Relaxed structures: SrTiO3

In SrTiO3, one Ti atom in 8 was replaced by Ni, Ga or Sn. All runs used one cell of 40 atoms, in which the atoms and the lattice relaxed.

Ni substituting for Ti in SrTiO3 (Pm-3m), 1 in 8, relaxed in LDA:
{"group": "Pm-3m", "cell": {"a": 7.665}, "sites": [["Ni", "1a", 0, 0, 0], ["O", "6e", 0, 0, 0.2439], ["O", "6f", 0.2495, 0.5, 0.5], ["O", "12h", 0, 0.2492, 0.5], ["Sr", "8g", 0.2476, 0.2476, 0.2476], ["Ti", "1b", 0.5, 0.5, 0.5], ["Ti", "3c", 0, 0.5, 0.5], ["Ti", "3d", 0, 0, 0.5]]}

Ga substituting for Ti in SrTiO3 (Pm-3m), 1 in 8, relaxed in LDA:
{"group": "Pm-3m", "cell": {"a": 7.708}, "sites": [["Ga", "1a", 0, 0, 0], ["O", "6e", 0, 0, 0.2529], ["O", "6f", 0.25, 0.5, 0.5], ["O", "12h", 0, 0.2508, 0.5], ["Sr", "8g", 0.2474, 0.2474, 0.2474], ["Ti", "1b", 0.5, 0.5, 0.5], ["Ti", "3c", 0, 0.5, 0.5], ["Ti", "3d", 0, 0, 0.5]]}

Sn substituting for Ti in SrTiO3 (Pm-3m), 1 in 8, relaxed in LDA:
{"group": "Pm-3m", "cell": {"a": 7.752}, "sites": [["O", "6e", 0, 0, 0.2572], ["O", "6f", 0.2507, 0.5, 0.5], ["O", "12h", 0, 0.251, 0.5], ["Sn", "1a", 0, 0, 0], ["Sr", "8g", 0.2527, 0.2527, 0.2527], ["Ti", "1b", 0.5, 0.5, 0.5], ["Ti", "3c", 0, 0.5, 0.5], ["Ti", "3d", 0, 0, 0.5]]}
